RuRh4 (I4/m)

The starting structure is a calculated one from the Alexandria database (agm003194180).

Method
Our DFT code relaxed the cell in r2SCAN, with our DFT code's soft PAW datasets, plane waves to 500 eV, Gaussian smearing of 0.1 eV. That geometry also served for the hybrid HSE06 (our DFT code). A copy was also relaxed with PBEsol (our DFT code) and the machine-learned potential SevenNet-0.

Computing times, on virtual CPUs of a shared AMD EPYC server
Method | k-points | One run
r2SCAN (our DFT code) | 11×11×11 | 58 s on 1 CPU
r2SCAN (VASP) | 11×11×11 | not given
PBEsol (our DFT code) | 11×11×11 | 45 s on 1 CPU
r2SCAN (VASP, second run) | 11×11×11 | not given
mBEEF (VASP) | 11×11×11 | not given
HSE06 (our DFT code) | 10×10×10 | 34 s on 8 CPUs
SevenNet-0 | n/a | under 1 s on 1 CPU
One run is the wall time to compute the 5-atom cell from scratch, at fixed geometry with those k-points, plus any analysis of its bands, orbitals and charges, which differs between methods.

HSE06 tends to make a metal's bands too wide and its moments too large, so a GGA is often nearer to measurement. The density of states is a broadened average over interpolated bands, and can be 20% or more from the value at the Fermi level itself.

Structure
The crystal is tetragonal (I4/m). Its primitive cell in JSON:
{"lattice_angstrom": [[-3.0021, 3.0021, 1.8954], [3.0021, -3.0021, 1.8954], [3.0021, 3.0021, -1.8954]], "species": ["Ru", "Rh", "Rh", "Rh", "Rh"], "fractional": [[0.0, 0.0, 0.0], [0.2017, 0.3977, 0.5994], [0.7983, 0.6023, 0.4006], [0.6023, 0.2017, 0.8041], [0.3977, 0.7983, 0.1959]]}

Stability
At 0 K, PBEsol finds no imaginary vibration at the zone centre, though SevenNet-0 finds it unstable, with imaginary vibration at the zone centre (down to 61i cm⁻¹).

Properties
Property | r2SCAN | HSE06 | PBEsol | SevenNet-0
Formation energy (eV/atom) | 0.015 | n/a | 0.012 | 0.028
Volume per atom (Å³) | 13.67 | n/a | 13.46 | 14.20
Bulk modulus (GPa) | n/a | n/a | 306 | 244
Density of states at E_F (states/eV per atom) | 1.17 | 0.94 | 1.18 | n/a
Shear modulus (GPa) | n/a | n/a | 188 | 46
Debye temperature from elasticity (K) | n/a | n/a | 535 | 274

It has no band gap in r2SCAN, and the states at the Fermi level are mainly Rh d and Ru d. It has none in HSE06 either.

Experiment
A sample of this composition has been made, with a cell that fits Fm-3m (Paschoal et al., 1984).